Relaxed structures: Ti4TaCrC4

In Ti4TaCrC4, every C atom was replaced by B, Si or Ge. Each began in the structure of Ti4TaCrC4, and the atoms and the lattice relaxed within its symmetry.

Ti4TaCrC4 (P3m1), spin-polarized, unstable to distortion according to a learned potential, relaxed in PBEsol (our DFT code):
{"group": "P3m1", "cell": {"a": 3.037, "c": 14.63}, "sites": [["C", "1a", 0, 0, 0.5842], ["C", "1a", 0, 0, 0.92], ["C", "1c", "2/3", "1/3", 0.0965], ["C", "1c", "2/3", "1/3", 0.4092], ["Cr", "1a", 0, 0, 0.1549], ["Ta", "1a", 0, 0, 0.3276], ["Ti", "1b", "1/3", "2/3", 0.0079], ["Ti", "1b", "1/3", "2/3", 0.4952], ["Ti", "1c", "2/3", "1/3", 0.6569], ["Ti", "1c", "2/3", "1/3", 0.8477]]}

Ti4TaCrC4 (P3m1), spin-polarized, unstable to distortion according to a learned potential, relaxed in r2SCAN (VASP) (doubtful):
{"group": "P3m1", "cell": {"a": 3.061, "c": 14.988}, "sites": [["C", "1a", 0, 0, 0.5866], ["C", "1a", 0, 0, 0.9171], ["C", "1c", "2/3", "1/3", 0.0917], ["C", "1c", "2/3", "1/3", 0.4136], ["Cr", "1a", 0, 0, 0.153], ["Ta", "1a", 0, 0, 0.3343], ["Ti", "1b", "1/3", "2/3", 0.0031], ["Ti", "1b", "1/3", "2/3", 0.4982], ["Ti", "1c", "2/3", "1/3", 0.6571], ["Ti", "1c", "2/3", "1/3", 0.8452]]}

Ti4TaCrC4 (P3m1), spin-polarized, unstable to distortion according to a learned potential, relaxed in HISS (our DFT code) (doubtful):
{"group": "P3m1", "cell": {"a": 3.032, "c": 15.07}, "sites": [["C", "1a", 0, 0, 0.5874], ["C", "1a", 0, 0, 0.916], ["C", "1c", "2/3", "1/3", 0.0869], ["C", "1c", "2/3", "1/3", 0.4175], ["Cr", "1a", 0, 0, 0.1523], ["Ta", "1a", 0, 0, 0.3389], ["Ti", "1b", "1/3", "2/3", 0.0011], ["Ti", "1b", "1/3", "2/3", 0.4994], ["Ti", "1c", "2/3", "1/3", 0.6558], ["Ti", "1c", "2/3", "1/3", 0.8447]]}

Ti4TaCrC4 (P3m1), spin-polarized, unstable to distortion according to a learned potential, relaxed in HSE06 (our DFT code) (doubtful):
{"group": "P3m1", "cell": {"a": 3.042, "c": 15.034}, "sites": [["C", "1a", 0, 0, 0.587], ["C", "1a", 0, 0, 0.9165], ["C", "1c", "2/3", "1/3", 0.0888], ["C", "1c", "2/3", "1/3", 0.4162], ["Cr", "1a", 0, 0, 0.1523], ["Ta", "1a", 0, 0, 0.3372], ["Ti", "1b", "1/3", "2/3", 0.0018], ["Ti", "1b", "1/3", "2/3", 0.4989], ["Ti", "1c", "2/3", "1/3", 0.6562], ["Ti", "1c", "2/3", "1/3", 0.8451]]}

Ti4TaCrB4 (P3m1), spin-polarized, unstable to distortion according to a learned potential, relaxed in r2SCAN (VASP) (doubtful):
{"group": "P3m1", "cell": {"a": 3.178, "c": 15.491}, "sites": [["B", "1a", 0, 0, 0.5818], ["B", "1a", 0, 0, 0.9197], ["B", "1c", "2/3", "1/3", 0.0971], ["B", "1c", "2/3", "1/3", 0.4069], ["Cr", "1a", 0, 0, 0.1593], ["Ta", "1a", 0, 0, 0.3318], ["Ti", "1b", "1/3", "2/3", 0.0067], ["Ti", "1b", "1/3", "2/3", 0.4953], ["Ti", "1c", "2/3", "1/3", 0.6546], ["Ti", "1c", "2/3", "1/3", 0.8468]]}

Ti4TaCrB4 (P3m1), spin-polarized, unstable to distortion according to a learned potential, relaxed in HISS (our DFT code) (doubtful):
{"group": "P3m1", "cell": {"a": 3.159, "c": 15.729}, "sites": [["B", "1a", 0, 0, 0.5823], ["B", "1a", 0, 0, 0.9173], ["B", "1c", "2/3", "1/3", 0.0892], ["B", "1c", "2/3", "1/3", 0.4122], ["Cr", "1a", 0, 0, 0.161], ["Ta", "1a", 0, 0, 0.3391], ["Ti", "1b", "1/3", "2/3", 0.0029], ["Ti", "1b", "1/3", "2/3", 0.498], ["Ti", "1c", "2/3", "1/3", 0.6527], ["Ti", "1c", "2/3", "1/3", 0.8454]]}

Ti4TaCrB4 (P3m1), spin-polarized, unstable to distortion according to a learned potential, relaxed in HSE06 (our DFT code) (doubtful):
{"group": "P3m1", "cell": {"a": 3.165, "c": 15.657}, "sites": [["B", "1a", 0, 0, 0.5824], ["B", "1a", 0, 0, 0.9181], ["B", "1c", "2/3", "1/3", 0.0913], ["B", "1c", "2/3", "1/3", 0.4109], ["Cr", "1a", 0, 0, 0.1605], ["Ta", "1a", 0, 0, 0.337], ["Ti", "1b", "1/3", "2/3", 0.0033], ["Ti", "1b", "1/3", "2/3", 0.4974], ["Ti", "1c", "2/3", "1/3", 0.6538], ["Ti", "1c", "2/3", "1/3", 0.8455]]}

Ti4TaCrSi4 (P3m1), spin-polarized, unstable to distortion according to a learned potential, relaxed in r2SCAN (VASP) (doubtful):
{"group": "P3m1", "cell": {"a": 3.461, "c": 17.164}, "sites": [["Cr", "1a", 0, 0, 0.1698], ["Si", "1a", 0, 0, 0.588], ["Si", "1a", 0, 0, 0.9129], ["Si", "1c", "2/3", "1/3", 0.0936], ["Si", "1c", "2/3", "1/3", 0.41], ["Ta", "1a", 0, 0, 0.3242], ["Ti", "1b", "1/3", "2/3", 0.002], ["Ti", "1b", "1/3", "2/3", 0.4984], ["Ti", "1c", "2/3", "1/3", 0.6753], ["Ti", "1c", "2/3", "1/3", 0.8258]]}

Ti4TaCrSi4 (P3m1), spin-polarized, unstable to distortion according to a learned potential, relaxed in HSE06 (our DFT code) (doubtful):
{"group": "P3m1", "cell": {"a": 3.422, "c": 17.48}, "sites": [["Cr", "1a", 0, 0, 0.1714], ["Si", "1a", 0, 0, 0.5881], ["Si", "1a", 0, 0, 0.9109], ["Si", "1c", "2/3", "1/3", 0.0894], ["Si", "1c", "2/3", "1/3", 0.4129], ["Ta", "1a", 0, 0, 0.3275], ["Ti", "1b", "1/3", "2/3", 0.4996], ["Ti", "1b", "1/3", "2/3", 0.9995], ["Ti", "1c", "2/3", "1/3", 0.6761], ["Ti", "1c", "2/3", "1/3", 0.8246]]}

Ti4TaCrGe4 (P3m1), spin-polarized, unstable to distortion according to a learned potential, relaxed in r2SCAN (VASP):
{"group": "P3m1", "cell": {"a": 3.538, "c": 17.246}, "sites": [["Cr", "1a", 0, 0, 0.1727], ["Ge", "1a", 0, 0, 0.5892], ["Ge", "1a", 0, 0, 0.9118], ["Ge", "1c", "2/3", "1/3", 0.0941], ["Ge", "1c", "2/3", "1/3", 0.4098], ["Ta", "1a", 0, 0, 0.3206], ["Ti", "1b", "1/3", "2/3", 0.0016], ["Ti", "1b", "1/3", "2/3", 0.4998], ["Ti", "1c", "2/3", "1/3", 0.6754], ["Ti", "1c", "2/3", "1/3", 0.825]]}

Ti4TaCrGe4 (P3m1), spin-polarized, unstable to distortion according to a learned potential, relaxed in HSE06 (our DFT code) (doubtful):
{"group": "P3m1", "cell": {"a": 3.42, "c": 18.165}, "sites": [["Cr", "1a", 0, 0, 0.1796], ["Ge", "1a", 0, 0, 0.5916], ["Ge", "1a", 0, 0, 0.9048], ["Ge", "1c", "2/3", "1/3", 0.089], ["Ge", "1c", "2/3", "1/3", 0.4165], ["Ta", "1a", 0, 0, 0.3289], ["Ti", "1b", "1/3", "2/3", 0.5035], ["Ti", "1b", "1/3", "2/3", 0.9925], ["Ti", "1c", "2/3", "1/3", 0.6781], ["Ti", "1c", "2/3", "1/3", 0.8155]]}

Ti4TaCrB4 (P3m1), held on the lattice of Ti4TaCrC4, spin-polarized, relaxed in PBEsol (our DFT code):
{"group": "P3m1", "cell": {"a": 3.037, "c": 14.63}, "sites": [["B", "1a", 0, 0, 0.5853], ["B", "1a", 0, 0, 0.9171], ["B", "1c", "2/3", "1/3", 0.0972], ["B", "1c", "2/3", "1/3", 0.4085], ["Cr", "1a", 0, 0, 0.1628], ["Ta", "1a", 0, 0, 0.3239], ["Ti", "1b", "1/3", "2/3", 0.0052], ["Ti", "1b", "1/3", "2/3", 0.497], ["Ti", "1c", "2/3", "1/3", 0.6641], ["Ti", "1c", "2/3", "1/3", 0.8389]]}

Ti4TaCrB4 (P3m1), held on the lattice of Ti4TaCrC4, spin-polarized, relaxed in r2SCAN (VASP):
{"group": "P3m1", "cell": {"a": 3.061, "c": 14.988}, "sites": [["B", "1a", 0, 0, 0.5846], ["B", "1a", 0, 0, 0.9174], ["B", "1c", "2/3", "1/3", 0.0974], ["B", "1c", "2/3", "1/3", 0.4082], ["Cr", "1a", 0, 0, 0.1627], ["Ta", "1a", 0, 0, 0.326], ["Ti", "1b", "1/3", "2/3", 0.0052], ["Ti", "1b", "1/3", "2/3", 0.4961], ["Ti", "1c", "2/3", "1/3", 0.6617], ["Ti", "1c", "2/3", "1/3", 0.8407]]}

Ti4TaCrB4 (P3m1), held on the lattice of Ti4TaCrC4, spin-polarized, relaxed in HISS (our DFT code) (doubtful):
{"group": "P3m1", "cell": {"a": 3.031, "c": 15.072}, "sites": [["B", "1a", 0, 0, 0.5856], ["B", "1a", 0, 0, 0.9151], ["B", "1c", "2/3", "1/3", 0.0904], ["B", "1c", "2/3", "1/3", 0.413], ["Cr", "1a", 0, 0, 0.1636], ["Ta", "1a", 0, 0, 0.3319], ["Ti", "1b", "1/3", "2/3", 0.0014], ["Ti", "1b", "1/3", "2/3", 0.4972], ["Ti", "1c", "2/3", "1/3", 0.6621], ["Ti", "1c", "2/3", "1/3", 0.8397]]}

Ti4TaCrB4 (P3m1), held on the lattice of Ti4TaCrC4, spin-polarized, relaxed in HSE06 (our DFT code) (doubtful):
{"group": "P3m1", "cell": {"a": 3.042, "c": 15.033}, "sites": [["B", "1a", 0, 0, 0.5853], ["B", "1a", 0, 0, 0.9161], ["B", "1c", "2/3", "1/3", 0.0922], ["B", "1c", "2/3", "1/3", 0.4117], ["Cr", "1a", 0, 0, 0.163], ["Ta", "1a", 0, 0, 0.3303], ["Ti", "1b", "1/3", "2/3", 0.003], ["Ti", "1b", "1/3", "2/3", 0.4976], ["Ti", "1c", "2/3", "1/3", 0.6614], ["Ti", "1c", "2/3", "1/3", 0.8395]]}
